Relaxed structures: Pt5InP

One point defect at a time was put into Pt5InP: P vacancy; In-on-P antisite. The perfect cell has 28 atoms. Its lattice was held, and the atoms relaxed.

Pt5InP (P4/mmm), relaxed in PBE (VASP):
{"group": "P4/mmm", "cell": {"a": 3.995, "c": 7.077}, "sites": [["In", "1c", 0.5, 0.5, 0], ["P", "1b", 0, 0, 0.5], ["Pt", "1a", 0, 0, 0], ["Pt", "4i", 0, 0.5, 0.2981]]}

A neutral P vacancy in Pt5InP (P4/mmm), 28-atom cell, relaxed in PBE (VASP):
{"group": "I4/mmm", "cell": {"a": 7.99, "c": 14.154}, "sites": [["In", "8f", 0.25, 0.25, 0.25], ["P", "2b", 0, 0, 0.5], ["P", "4c", 0, 0.5, 0], ["Pt", "4d", 0, 0.5, 0.25], ["Pt", "4e", 0, 0, 0.2459], ["Pt", "16n", 0, 0.2472, 0.0987], ["Pt", "16n", 0, 0.2494, 0.3988]]}

A neutral In-on-P antisite in Pt5InP (P4/mmm), 28-atom cell, relaxed in PBE (VASP):
{"group": "I4/mmm", "cell": {"a": 7.99, "c": 14.154}, "sites": [["In", "2a", 0, 0, 0], ["In", "8f", 0.25, 0.25, 0.25], ["P", "2b", 0, 0, 0.5], ["P", "4c", 0, 0.5, 0], ["Pt", "4d", 0, 0.5, 0.25], ["Pt", "4e", 0, 0, 0.2473], ["Pt", "16n", 0, 0.2457, 0.399], ["Pt", "16n", 0, 0.2644, 0.1076]]}
